Crystal record: K2MgZnAu2Se4 (C222)

This crystal was built from KMgAuSe2 (P2/c) by replacing 50% of the Mg by Zn in an ordered pattern.

Method
The geometry is from r2SCAN (our DFT code, 500 eV cutoff) under symmetry constraints. Single-point runs followed with G0W0@r2SCAN (VASP). Values from PBEsol (our DFT code) follow a separate relaxation.

Computing times, on virtual CPUs of a shared AMD EPYC server
Method | k-points | One run
r2SCAN (our DFT code) | 4×5×4 | 76 s on 1 CPU
PBEsol (our DFT code) | 4×5×4 | 1.9 min on 1 CPU
MS1 (VASP) | 4×5×4 | not given
r2SCAN+D3(BJ) (our DFT code) | 4×5×4 | 49 s on 1 CPU
DD-r2SCANH (VASP) | 2×3×2 | not given
HSE06 (VASP) | 3×3×3 | not given
G0W0@r2SCAN (VASP) | 2×2×2 | not given
evGW@r2SCAN (VASP) | 2×2×2 | not given
One run is the wall time to compute the 10-atom cell from scratch, at fixed geometry with those k-points, plus any analysis of its bands, orbitals and charges, which differs between methods. One run of DD-r2SCANH (VASP) leaves out the run for its permittivity. Semilocal runs correct the energies, forces and stresses of HSE06 (VASP) for a coarse k-mesh, and a single run's time leaves them out.

The cell's proportions changed by 35% as it relaxed. The G0W0@r2SCAN gap is rough, as its basis and k-mesh aren't fully converged.

Structure
Orthorhombic, C222 (No. 21), with a = 6.272 Å, b = 13.791 Å, c = 6.253 Å
Zn 2b (0, 1/2, 0)
Mg 2a (0, 0, 0)
K 4k (1/4, 1/4, 0.270)
Se 8l (0.238, 0.6138, 0.202)
Au 4f (0.244, 0, 1/2)

Mg has 4 Se at 2.60 Å; Zn has 4 Se at 2.51 Å.

Stability
At 0 K, r2SCAN finds no imaginary vibration at the zone centre.

Properties
Property | r2SCAN | G0W0@r2SCAN | PBEsol
Band gap (eV) | 2.05 | 2.83 | 1.50
Formation energy (eV/atom) | −0.950 | n/a | −0.773
Volume per atom (Å³) | 27.04 | n/a | 26.02
Mean static permittivity | 12.8 | n/a | 14.0
Bulk modulus (GPa) | n/a | n/a | 23
Harmonic-mean electron mass (m_e) | 0.426 | n/a | 0.372

In r2SCAN the gap is direct. evGW@r2SCAN tends to overestimate gaps. The self-consistent evGW@r2SCAN in the program VASP gives a band gap of 3.07 eV. Local-orbital optB88-vdW in the program CP2K has no result, as it failed a test of convergence.